Relaxed structures: InAl5P6

Biaxial strain was applied to InAl5P6 in the (001) plane. Positive strain is tensile. The atoms and the rest of the lattice relaxed, so that the only stress is the imposed one.

InAl5P6 (C222), relaxed in r2SCAN+D3(BJ) (VASP):
{"group": "C222", "cell": {"a": 5.518, "b": 16.542, "c": 5.517}, "sites": [["Al", "2c", 0, 0.5, 0.5], ["Al", "4g", 0, 0.3322, 0], ["Al", "4h", 0, 0.1694, 0.5], ["In", "2a", 0, 0, 0], ["P", "4k", 0.25, 0.25, 0.2457], ["P", "8l", 0.2381, 0.4119, 0.7366]]}

InAl5P6 (C222), -0.75% biaxial strain in the (001) plane, relaxed in r2SCAN (VASP):
{"group": "C222", "cell": {"a": 5.495, "b": 16.494, "c": 5.582}, "sites": [["Al", "2c", 0, 0.5, 0.5], ["Al", "4g", 0, 0.3322, 0], ["Al", "4h", 0, 0.1695, 0.5], ["In", "2a", 0, 0, 0], ["P", "4k", 0.25, 0.25, 0.2458], ["P", "8l", 0.238, 0.4119, 0.7368]]}

InAl5P6 (C222), -0.75% biaxial strain in the (001) plane, relaxed in PBEsol (VASP):
{"group": "C222", "cell": {"a": 5.494, "b": 16.471, "c": 5.578}, "sites": [["Al", "2c", 0, 0.5, 0.5], ["Al", "4g", 0, 0.3323, 0], ["Al", "4h", 0, 0.1695, 0.5], ["In", "2a", 0, 0, 0], ["P", "4k", 0.25, 0.25, 0.2457], ["P", "8l", 0.2385, 0.412, 0.7372]]}

InAl5P6 (C222), -1.5% biaxial strain in the (001) plane, relaxed in r2SCAN (VASP):
{"group": "C222", "cell": {"a": 5.454, "b": 16.37, "c": 5.622}, "sites": [["Al", "2c", 0, 0.5, 0.5], ["Al", "4g", 0, 0.3322, 0], ["Al", "4h", 0, 0.1695, 0.5], ["In", "2a", 0, 0, 0], ["P", "4k", 0.25, 0.25, 0.2457], ["P", "8l", 0.2379, 0.4118, 0.7369]]}

InAl5P6 (C222), -1.5% biaxial strain in the (001) plane, relaxed in PBEsol (VASP):
{"group": "C222", "cell": {"a": 5.453, "b": 16.347, "c": 5.621}, "sites": [["Al", "2c", 0, 0.5, 0.5], ["Al", "4g", 0, 0.3323, 0], ["Al", "4h", 0, 0.1696, 0.5], ["In", "2a", 0, 0, 0], ["P", "4k", 0.25, 0.25, 0.2457], ["P", "8l", 0.2384, 0.412, 0.7373]]}

InAl5P6 (C222), -2.25% biaxial strain in the (001) plane, relaxed in r2SCAN (VASP):
{"group": "C222", "cell": {"a": 5.412, "b": 16.245, "c": 5.662}, "sites": [["Al", "2c", 0, 0.5, 0.5], ["Al", "4g", 0, 0.3323, 0], ["Al", "4h", 0, 0.1696, 0.5], ["In", "2a", 0, 0, 0], ["P", "4k", 0.25, 0.25, 0.2456], ["P", "8l", 0.2378, 0.4118, 0.737]]}

InAl5P6 (C222), -2.25% biaxial strain in the (001) plane, relaxed in PBEsol (VASP):
{"group": "C222", "cell": {"a": 5.411, "b": 16.223, "c": 5.663}, "sites": [["Al", "2c", 0, 0.5, 0.5], ["Al", "4g", 0, 0.3324, 0], ["Al", "4h", 0, 0.1697, 0.5], ["In", "2a", 0, 0, 0], ["P", "4k", 0.25, 0.25, 0.2456], ["P", "8l", 0.2383, 0.4119, 0.7373]]}

InAl5P6 (C222), -2.25% biaxial strain in the (001) plane, relaxed in r2SCAN+D3(BJ) (VASP):
{"group": "C222", "cell": {"a": 5.394, "b": 16.169, "c": 5.64}, "sites": [["Al", "2c", 0, 0.5, 0.5], ["Al", "4g", 0, 0.3323, 0], ["Al", "4h", 0, 0.1697, 0.5], ["In", "2a", 0, 0, 0], ["P", "4k", 0.25, 0.25, 0.2455], ["P", "8l", 0.2378, 0.4117, 0.7369]]}

InAl5P6 (C222), -2.25% biaxial strain in the (001) plane, other dimensions held, relaxed in r2SCAN (VASP):
{"group": "C222", "cell": {"a": 5.412, "b": 16.245, "c": 5.542}, "sites": [["Al", "2c", 0, 0.5, 0.5], ["Al", "4g", 0, 0.3323, 0], ["Al", "4h", 0, 0.1697, 0.5], ["In", "2a", 0, 0, 0], ["P", "4k", 0.25, 0.25, 0.2454], ["P", "8l", 0.2379, 0.4118, 0.7365]]}

InAl5P6 (C222), -2.25% biaxial strain in the (001) plane, other dimensions held, relaxed in PBEsol (VASP):
{"group": "C222", "cell": {"a": 5.411, "b": 16.223, "c": 5.535}, "sites": [["Al", "2c", 0, 0.5, 0.5], ["Al", "4g", 0, 0.3325, 0], ["Al", "4h", 0, 0.1698, 0.5], ["In", "2a", 0, 0, 0], ["P", "4k", 0.25, 0.25, 0.2453], ["P", "8l", 0.2385, 0.4119, 0.7368]]}
